Sr2HfH8 (C2/m)

This crystal was derived from Sr2SnF8 (C2/m) by replacing F by H, then replacing Sn by Hf.

Method
r2SCAN: meta-GGA DFT (VASP), gave the structure
HSE06: hybrid DFT (VASP), at the r2SCAN geometry
PBEsol: plane-wave DFT (VASP), relaxed for itself

Computing times, on virtual CPUs of a shared Intel Xeon server
Method | k-points | One run
r2SCAN (VASP) | 6×6×8 | not given
r2SCAN (GPAW) | 6×6×8 | 3.1 min on 8 CPUs
PBEsol (VASP) | 6×6×8 | not given
MS2 (VASP) | 6×6×8 | not given
OFR2 (VASP) | 6×6×8 | not given
HSE06 (VASP) | 6×6×8 | not given
RPA@r2SCAN (VASP) | n/a | not given
One run is the wall time to compute the 11-atom cell from scratch, at fixed geometry with those k-points, plus any analysis of its bands, orbitals and charges, which differs between methods. HSE06 (VASP) takes its exact exchange from every second k-point along each axis. The RPA's time for a cell covers about twenty starts of its program, on the primitive cell and several k-meshes, which count as one run.

The cell's proportions changed by 37% as it relaxed. A machine-learned potential finds that this structure, once disturbed, distorts and gains at least 184 meV per atom. HSE06 tends to make a metal's bands too wide and its moments too large, so a GGA is often nearer to measurement. The density of states is a broadened average over interpolated bands, and can be 20% or more from the value at the Fermi level itself.

Properties
Method | Formation energy (eV/atom) | Volume per atom (Å³) | Density of states within 0.4 eV of E_F (states/eV per atom)
r2SCAN | −0.305 | 12.72 | 0.09
HSE06 | n/a | n/a | 0.04
PBEsol | −0.267 | 11.79 | 0.14

It has no band gap in r2SCAN, and the states at the Fermi level are mainly Hf d and H s. It has none in HSE06 either.

Stability
At 0 K, the machine-learned potential MACE-MPA-0 finds it unstable, with imaginary vibration at the zone centre (down to 459i cm⁻¹). The RPA's numerical error is about 5 meV per atom in a crystal with a clear gap and 15 in one without, or at times three times that, so it doesn't resolve smaller differences. In RPA@r2SCAN (VASP), at the r2SCAN geometry, this crystal's formation energy from the elements is −0.235 eV/atom.

Structure
data_Sr2HfH8
_symmetry_space_group_name_H-M 'C2/m'
_symmetry_Int_Tables_number 12
_cell_length_a 10.379
_cell_length_b 7.29
_cell_length_c 3.778
_cell_angle_alpha 90
_cell_angle_beta 101.74
_cell_angle_gamma 90
loop_
_atom_site_label
_atom_site_fract_x
_atom_site_fract_y
_atom_site_fract_z
H1 0.0894 0 0.5654
H2 0.4389 0 0.2275
H3 0.1509 0.1701 0.1244
Sr1 0.3221 0 0.6683
Hf1 0 0 0